Tetragonal Sr2InO3Cl from first principles

Sr2InO3Cl was built from Ba2InO3Cl (P4/nmm) by replacing Ba by Sr.

The geometry is from r2SCAN (our DFT code, 500 eV cutoff) under symmetry constraints. Single-point runs followed with the hybrid HSE06 (our DFT code). Values from PBEsol (our DFT code) and the machine-learned potential MACE-MPA-0+D3(BJ) follow a separate relaxation.

Computing times, on virtual CPUs of a shared AMD EPYC server
Method | k-points | One run
r2SCAN (our DFT code) | 6×6×2 | 48 s on 1 CPU
PBEsol (our DFT code) | 6×6×2 | 29 s on 1 CPU
SCAN+rVV10 (VASP) | 6×6×2 | not given
r2SCAN+D3(BJ) (our DFT code) | 6×6×2 | 20 s on 1 CPU
HSE06 (our DFT code) | 4×4×1 | 76 s on 1 CPU
LC-ωPBE (our DFT code) | 4×4×1 | 1.7 min on 1 CPU
MACE-MPA-0+D3(BJ) | n/a | under 1 s on 1 CPU
One run is the wall time to compute the 14-atom cell from scratch, at fixed geometry with those k-points, plus any analysis of its bands, orbitals and charges, which differs between methods.

Band gap (eV): r2SCAN gives 2.87, HSE06 gives 3.64, PBEsol gives 2.26
Formation energy (eV/atom): r2SCAN gives −2.578, PBEsol gives −2.363, MACE-MPA-0+D3(BJ) gives −2.531
Volume per atom (Å³): r2SCAN gives 17.44, PBEsol gives 17.15, MACE-MPA-0+D3(BJ) gives 17.49
Harmonic-mean electron mass (m_e): r2SCAN gives 0.366, PBEsol gives 0.340
Harmonic-mean hole mass (m_e): r2SCAN gives 0.85, PBEsol gives 0.85
Long-wavelength refractive index: r2SCAN gives 1.89, PBEsol gives 1.98
Highest TO phonon at Γ (cm⁻¹): r2SCAN gives 627, PBEsol gives 617, MACE-MPA-0+D3(BJ) gives 613

In r2SCAN the gap is indirect; the valence edge is mainly O p. LC-ωPBE typically makes a semiconductor's gap 4.5 eV too wide. The hybrid LC-ωPBE in our DFT code disagrees on the band gap, giving 8.93 eV.

At 0 K, r2SCAN finds it unstable, with imaginary vibration at the zone centre (down to 55i cm⁻¹).

Tetragonal, P4/nmm (No. 129, origin choice 1), with a = 4.130 Å, c = 14.315 Å
O 2c (0, 1/2, 0.0697), 4f (0, 0, 0.2414)
Cl 2c (0, 1/2, 0.4274)
In 2c (0, 1/2, 0.2151)
Sr 2c (1/2, 0, 0.0944), 2c (1/2, 0, 0.3503)

In has 1 Cl at 3.04 and 5 O at 2.08 to 2.10 Å.